Relaxed structures: Si2GeO6

Biaxial strain was applied to Si2GeO6 in the (001) plane. Positive strain is tensile. Indices refer to the conventional cell of the ordered crystal (C222). On the hexagonal axes of the simpler crystal in which Ge and Si aren't told apart, (001) is of the type {0001}. The atoms and the rest of the lattice relaxed, so that the only stress is the imposed one.

Si2GeO6 (C222), -0.8% biaxial strain in the (001) plane, relaxed in PBE (VASP):
{"group": "C222", "cell": {"a": 5.126, "b": 9.03, "c": 5.756}, "sites": [["Ge", "2c", 0, 0.5, 0.5], ["O", "4g", 0, 0.2171, 0], ["O", "8l", 0.2086, 0.3957, 0.3257], ["Si", "4k", 0.25, 0.25, 0.1638]]}

Si2GeO6 (C222), -1.6% biaxial strain in the (001) plane, relaxed in PBE (VASP):
{"group": "C222", "cell": {"a": 5.084, "b": 8.957, "c": 5.811}, "sites": [["Ge", "2c", 0, 0.5, 0.5], ["O", "4g", 0, 0.2163, 0], ["O", "8l", 0.2097, 0.3963, 0.3252], ["Si", "4k", 0.25, 0.25, 0.1638]]}

Si2GeO6 (C222), -2.4% biaxial strain in the (001) plane, relaxed in PBE (VASP):
{"group": "C222", "cell": {"a": 5.043, "b": 8.884, "c": 5.864}, "sites": [["Ge", "2c", 0, 0.5, 0.5], ["O", "4g", 0, 0.2155, 0], ["O", "8l", 0.211, 0.397, 0.3248], ["Si", "4k", 0.25, 0.25, 0.1638]]}

Si2GeO6 (C222), -2.4% biaxial strain in the (001) plane, other dimensions held, relaxed in PBE (VASP):
{"group": "C222", "cell": {"a": 5.043, "b": 8.884, "c": 5.7}, "sites": [["Ge", "2c", 0, 0.5, 0.5], ["O", "4g", 0, 0.2155, 0], ["O", "8l", 0.2161, 0.398, 0.3263], ["Si", "4k", 0.25, 0.25, 0.1651]]}
